Crystal record: HgSn2 (Fm-3m)

HgSn2 was built from IrSn2 (Fm-3m) by replacing Ir by Ag, then replacing Ag by Hg.

Method
Our DFT code relaxed the cell in PBEsol, with our DFT code's soft PAW datasets, plane waves to 420 eV, Gaussian smearing of 0.1 eV. A copy was also relaxed with the machine-learned potential MACE-MPA-0, r2SCAN (VASP) and LDA (VASP).

Computing times, on virtual CPUs of a shared Intel Xeon (Granite Rapids) server
Method | k-points | One run
PBEsol (our DFT code) | 10×10×10 | 24 s on 1 CPU
LDA (VASP) | 10×10×10 | not given
r2SCAN (VASP) | 10×10×10 | not given
MACE-MPA-0 | n/a | under 1 s on 1 CPU
One run is the wall time to compute the 3-atom cell from scratch, at fixed geometry with those k-points, plus any analysis of its bands, orbitals and charges, which differs between methods.

A machine-learned potential finds that this structure, once disturbed, distorts and gains at least 39 meV per atom. The density of states is a broadened average over interpolated bands, and can be 20% or more from the value at the Fermi level itself. The Fermi velocity is from interpolated bands, which at times puts it 10 to 20% too low.

Properties
Property | Method and value
Formation energy (eV/atom) | PBEsol gives 0.073, MACE-MPA-0 gives 0.138
Volume per atom (Å³) | PBEsol gives 28.07, MACE-MPA-0 gives 29.82, r2SCAN gives 28.76, LDA gives 27.40
Density of states at E_F (states/eV per atom) | PBEsol gives 0.37, r2SCAN gives 0.32, LDA gives 0.36
Highest phonon at Γ (cm⁻¹) | PBEsol gives 92, MACE-MPA-0 gives 83
Mean Fermi velocity (10⁵ m/s) | PBEsol gives 7.2, r2SCAN gives 7.3, LDA gives 7.3

It has no band gap in PBEsol. With 13×13×13 k-points in place of 10×10×10, PBEsol gives a density of states at E_F of 0.42 states/eV per atom.

Stability
At 0 K, PBEsol finds almost no stiffness against one strain. In PBEsol it is unstable against its elements.

Structure
The crystal is cubic (Fm-3m). Its primitive cell in POSCAR format:
HgSn2
1.0
0 3.4791 3.4791
3.4791 0 3.4791
3.4791 3.4791 0
Sn Hg
2 1
Direct
0.75 0.75 0.75
0.25 0.25 0.25
0 0 0